Relaxed structures: Ti5Pt3Si8

In Ti5Pt3Si8, every Ti atom was replaced by V, Nb, Hf or Ta. Each began in the structure of Ti5Pt3Si8, and the atoms and the lattice relaxed within its symmetry.

Ti5Pt3Si8 (Pm), relaxed in PBEsol (VASP):
{"group": "Pm", "cell": {"a": 6.07, "b": 3.777, "c": 10.132, "beta": 91.74}, "sites": [["Pt", "1a", 0.6367, 0, 0.8514], ["Pt", "1a", 0.6407, 0, 0.2813], ["Pt", "1b", 0.9187, 0.5, 0.5683], ["Si", "1a", 0.0163, 0, 0.1848], ["Si", "1a", 0.1025, 0, 0.6801], ["Si", "1a", 0.4887, 0, 0.0686], ["Si", "1a", 0.6478, 0, 0.592], ["Si", "1b", 0.3985, 0.5, 0.9276], ["Si", "1b", 0.517, 0.5, 0.4175], ["Si", "1b", 0.8861, 0.5, 0.8088], ["Si", "1b", 0.9303, 0.5, 0.3285], ["Ti", "1a", 0.1059, 0, 0.937], ["Ti", "1a", 0.2337, 0, 0.436], ["Ti", "1b", 0.2893, 0.5, 0.1827], ["Ti", "1b", 0.3946, 0.5, 0.67], ["Ti", "1b", 0.7933, 0.5, 0.0654]]}

Ti5Pt3Si8 (Pm), relaxed in rev-vdW-DF2 (CP2K):
{"group": "Pm", "cell": {"a": 6.233, "b": 3.762, "c": 10.268, "beta": 91.31}, "sites": [["Pt", "1a", 0.6307, 0, 0.2796], ["Pt", "1a", 0.6415, 0, 0.8541], ["Pt", "1b", 0.9465, 0.5, 0.576], ["Si", "1a", 0.0031, 0, 0.1865], ["Si", "1a", 0.1348, 0, 0.6875], ["Si", "1a", 0.4816, 0, 0.0673], ["Si", "1a", 0.6824, 0, 0.5947], ["Si", "1b", 0.3903, 0.5, 0.9221], ["Si", "1b", 0.4907, 0.5, 0.408], ["Si", "1b", 0.8834, 0.5, 0.8094], ["Si", "1b", 0.9141, 0.5, 0.3341], ["Ti", "1a", 0.0973, 0, 0.9433], ["Ti", "1a", 0.2156, 0, 0.4316], ["Ti", "1b", 0.2746, 0.5, 0.1802], ["Ti", "1b", 0.4278, 0.5, 0.6607], ["Ti", "1b", 0.7856, 0.5, 0.0649]]}

Nb5Pt3Si8 (Pm), relaxed in PBEsol (VASP):
{"group": "Pm", "cell": {"a": 6.507, "b": 3.547, "c": 10.393, "beta": 94.43}, "sites": [["Nb", "1a", 0.0701, 0, 0.964], ["Nb", "1a", 0.2185, 0, 0.4279], ["Nb", "1b", 0.2611, 0.5, 0.1864], ["Nb", "1b", 0.4845, 0.5, 0.6519], ["Nb", "1b", 0.7608, 0.5, 0.0759], ["Pt", "1a", 0.6176, 0, 0.2838], ["Pt", "1a", 0.6464, 0, 0.8633], ["Pt", "1b", 0.9789, 0.5, 0.5839], ["Si", "1a", 0.1886, 0, 0.7131], ["Si", "1a", 0.4562, 0, 0.0544], ["Si", "1a", 0.7105, 0, 0.5421], ["Si", "1a", 0.9845, 0, 0.2071], ["Si", "1b", 0.3358, 0.5, 0.8793], ["Si", "1b", 0.4976, 0.5, 0.4102], ["Si", "1b", 0.872, 0.5, 0.8058], ["Si", "1b", 0.9171, 0.5, 0.3507]]}

Nb5Pt3Si8 (Pm), relaxed in rev-vdW-DF2 (CP2K):
{"group": "Pm", "cell": {"a": 6.607, "b": 3.57, "c": 10.465, "beta": 94.21}, "sites": [["Nb", "1a", 0.0726, 0, 0.9635], ["Nb", "1a", 0.2156, 0, 0.4279], ["Nb", "1b", 0.2612, 0.5, 0.1863], ["Nb", "1b", 0.4896, 0.5, 0.653], ["Nb", "1b", 0.7636, 0.5, 0.0779], ["Pt", "1a", 0.6169, 0, 0.2859], ["Pt", "1a", 0.6485, 0, 0.8659], ["Pt", "1b", 0.9732, 0.5, 0.5834], ["Si", "1a", 0.1905, 0, 0.7091], ["Si", "1a", 0.4578, 0, 0.0562], ["Si", "1a", 0.7098, 0, 0.5414], ["Si", "1a", 0.9865, 0, 0.2068], ["Si", "1b", 0.334, 0.5, 0.8757], ["Si", "1b", 0.4914, 0.5, 0.4106], ["Si", "1b", 0.8705, 0.5, 0.8064], ["Si", "1b", 0.9183, 0.5, 0.3497]]}

Hf5Pt3Si8 (Pm), relaxed in PBEsol (VASP):
{"group": "Pm", "cell": {"a": 6.361, "b": 3.843, "c": 10.46, "beta": 90.44}, "sites": [["Hf", "1a", 0.1083, 0, 0.9374], ["Hf", "1a", 0.2229, 0, 0.4322], ["Hf", "1b", 0.2766, 0.5, 0.1812], ["Hf", "1b", 0.4142, 0.5, 0.6669], ["Hf", "1b", 0.789, 0.5, 0.0658], ["Pt", "1a", 0.6288, 0, 0.2762], ["Pt", "1a", 0.6432, 0, 0.8533], ["Pt", "1b", 0.9312, 0.5, 0.5743], ["Si", "1a", 0.1095, 0, 0.681], ["Si", "1a", 0.4896, 0, 0.0653], ["Si", "1a", 0.6852, 0, 0.5981], ["Si", "1a", 0.9963, 0, 0.1939], ["Si", "1b", 0.4104, 0.5, 0.9265], ["Si", "1b", 0.5116, 0.5, 0.4066], ["Si", "1b", 0.8755, 0.5, 0.8041], ["Si", "1b", 0.9078, 0.5, 0.3374]]}

Hf5Pt3Si8 (Pm), relaxed in rev-vdW-DF2 (CP2K):
{"group": "Pm", "cell": {"a": 6.451, "b": 3.865, "c": 10.563, "beta": 90.2}, "sites": [["Hf", "1a", 0.1098, 0, 0.063], ["Hf", "1a", 0.2085, 0, 0.571], ["Hf", "1b", 0.271, 0.5, 0.8209], ["Hf", "1b", 0.4274, 0.5, 0.3362], ["Hf", "1b", 0.7863, 0.5, 0.9341], ["Pt", "1a", 0.6257, 0, 0.724], ["Pt", "1a", 0.6485, 0, 0.1445], ["Pt", "1b", 0.9384, 0.5, 0.4218], ["Si", "1a", 0.1247, 0, 0.3183], ["Si", "1a", 0.488, 0, 0.934], ["Si", "1a", 0.6986, 0, 0.3978], ["Si", "1a", 0.9921, 0, 0.8078], ["Si", "1b", 0.4104, 0.5, 0.0761], ["Si", "1b", 0.4944, 0.5, 0.5964], ["Si", "1b", 0.8793, 0.5, 0.1941], ["Si", "1b", 0.8971, 0.5, 0.6598]]}

Ta5Pt3Si8 (Pm), relaxed in PBEsol (VASP):
{"group": "Pm", "cell": {"a": 6.555, "b": 3.518, "c": 10.376, "beta": 94.46}, "sites": [["Pt", "1a", 0.614, 0, 0.2817], ["Pt", "1a", 0.6507, 0, 0.8632], ["Pt", "1b", 0.986, 0.5, 0.5831], ["Si", "1a", 0.1896, 0, 0.715], ["Si", "1a", 0.4543, 0, 0.0519], ["Si", "1a", 0.7124, 0, 0.5435], ["Si", "1a", 0.9816, 0, 0.2083], ["Si", "1b", 0.3346, 0.5, 0.8791], ["Si", "1b", 0.4982, 0.5, 0.4118], ["Si", "1b", 0.8751, 0.5, 0.8043], ["Si", "1b", 0.9147, 0.5, 0.3518], ["Ta", "1a", 0.07, 0, 0.9661], ["Ta", "1a", 0.2162, 0, 0.4252], ["Ta", "1b", 0.2586, 0.5, 0.1874], ["Ta", "1b", 0.4813, 0.5, 0.6527], ["Ta", "1b", 0.7625, 0.5, 0.075]]}

Ta5Pt3Si8 (Pm), relaxed in rev-vdW-DF2 (CP2K):
{"group": "Pm", "cell": {"a": 6.641, "b": 3.54, "c": 10.436, "beta": 94.32}, "sites": [["Pt", "1a", 0.6109, 0, 0.2828], ["Pt", "1a", 0.6535, 0, 0.866], ["Pt", "1b", 0.9826, 0.5, 0.5823], ["Si", "1a", 0.1923, 0, 0.7117], ["Si", "1a", 0.4545, 0, 0.053], ["Si", "1a", 0.7117, 0, 0.5425], ["Si", "1a", 0.9833, 0, 0.2078], ["Si", "1b", 0.3327, 0.5, 0.8769], ["Si", "1b", 0.4926, 0.5, 0.4125], ["Si", "1b", 0.8748, 0.5, 0.8047], ["Si", "1b", 0.9163, 0.5, 0.3503], ["Ta", "1a", 0.0717, 0, 0.9659], ["Ta", "1a", 0.2135, 0, 0.425], ["Ta", "1b", 0.2585, 0.5, 0.1876], ["Ta", "1b", 0.4867, 0.5, 0.6541], ["Ta", "1b", 0.7643, 0.5, 0.077]]}

Hf5Pt3Si8 (Pm), held on the lattice of Ti5Pt3Si8, relaxed in r2SCAN (VASP):
{"group": "Pm", "cell": {"a": 6.146, "b": 3.776, "c": 10.147, "beta": 91.55}, "sites": [["Hf", "1a", 0.1161, 0, 0.9355], ["Hf", "1a", 0.2392, 0, 0.4383], ["Hf", "1b", 0.2987, 0.5, 0.1878], ["Hf", "1b", 0.3672, 0.5, 0.6792], ["Hf", "1b", 0.8015, 0.5, 0.0639], ["Pt", "1a", 0.6404, 0, 0.8437], ["Pt", "1a", 0.6427, 0, 0.2792], ["Pt", "1b", 0.8989, 0.5, 0.5626], ["Si", "1a", 0.0146, 0, 0.194], ["Si", "1a", 0.0696, 0, 0.6757], ["Si", "1a", 0.5025, 0, 0.0641], ["Si", "1a", 0.6373, 0, 0.5891], ["Si", "1b", 0.4154, 0.5, 0.9319], ["Si", "1b", 0.541, 0.5, 0.4242], ["Si", "1b", 0.8887, 0.5, 0.8019], ["Si", "1b", 0.9261, 0.5, 0.3289]]}

Hf5Pt3Si8 (Pm), held on the lattice of Ti5Pt3Si8, relaxed in PBEsol (VASP):
{"group": "Pm", "cell": {"a": 6.07, "b": 3.777, "c": 10.132, "beta": 91.74}, "sites": [["Hf", "1a", 0.1131, 0, 0.9352], ["Hf", "1a", 0.2349, 0, 0.4375], ["Hf", "1b", 0.2997, 0.5, 0.1873], ["Hf", "1b", 0.3754, 0.5, 0.6773], ["Hf", "1b", 0.8008, 0.5, 0.0643], ["Pt", "1a", 0.6371, 0, 0.8455], ["Pt", "1a", 0.644, 0, 0.2819], ["Pt", "1b", 0.9031, 0.5, 0.5635], ["Si", "1a", 0.016, 0, 0.1925], ["Si", "1a", 0.0753, 0, 0.677], ["Si", "1a", 0.5017, 0, 0.0656], ["Si", "1a", 0.6412, 0, 0.587], ["Si", "1b", 0.4114, 0.5, 0.9314], ["Si", "1b", 0.537, 0.5, 0.4232], ["Si", "1b", 0.8824, 0.5, 0.8019], ["Si", "1b", 0.927, 0.5, 0.329]]}

Hf5Pt3Si8 (Pm), held on the lattice of Ti5Pt3Si8, relaxed in rev-vdW-DF2 (CP2K):
{"group": "Pm", "cell": {"a": 6.23, "b": 3.763, "c": 10.268, "beta": 91.41}, "sites": [["Hf", "1a", 0.1013, 0, 0.9403], ["Hf", "1a", 0.2144, 0, 0.4379], ["Hf", "1b", 0.2813, 0.5, 0.1851], ["Hf", "1b", 0.4352, 0.5, 0.6675], ["Hf", "1b", 0.7869, 0.5, 0.0693], ["Pt", "1a", 0.636, 0, 0.86], ["Pt", "1a", 0.6387, 0, 0.2886], ["Pt", "1b", 0.9363, 0.5, 0.5731], ["Si", "1a", 0.0035, 0, 0.193], ["Si", "1a", 0.1181, 0, 0.6868], ["Si", "1a", 0.4883, 0, 0.0706], ["Si", "1a", 0.6767, 0, 0.5524], ["Si", "1b", 0.3995, 0.5, 0.9276], ["Si", "1b", 0.5007, 0.5, 0.4116], ["Si", "1b", 0.8647, 0.5, 0.8018], ["Si", "1b", 0.9186, 0.5, 0.3344]]}
